Relaxed structures: TiS2

Sheets with different numbers of (0001) layers were taken from layered TiS2, stacked as in the bulk. Each sheet stands free in vacuum, and its atoms and in-plane lattice relaxed.

A sheet of TiS2 (P-3m1), 1 layer, relaxed in r2SCAN+rVV10:
3
Lattice="3.4111 0 0 -1.7055 2.9541 0 0 0 15.8577" pbc="T T F"
S 0 1.969 6.523
Ti 0 0 7.929
S 1.706 0.985 9.335

A sheet of TiS2 (P-3m1), 2 layers, relaxed in r2SCAN+rVV10:
6
Lattice="3.4102 0 0 -1.7051 2.9533 0 0 0 21.3794" pbc="T T F"
S 0 1.969 6.401
Ti 0 0 7.809
S 1.705 0.984 9.214
S 0 1.969 12.166
Ti 0 0 13.57
S 1.705 0.984 14.978

A sheet of TiS2 (P-3m1), 3 layers, relaxed in r2SCAN+rVV10:
9
Lattice="3.4097 0 0 -1.7048 2.9529 0 0 0 26.9011" pbc="T T F"
S 0 1.969 6.287
Ti 0 0 7.695
S 1.705 0.984 9.1
S 0 1.969 12.044
Ti 0 0 13.451
S 1.705 0.984 14.857
S 0 1.969 17.801
Ti 0 0 19.206
S 1.705 0.984 20.614
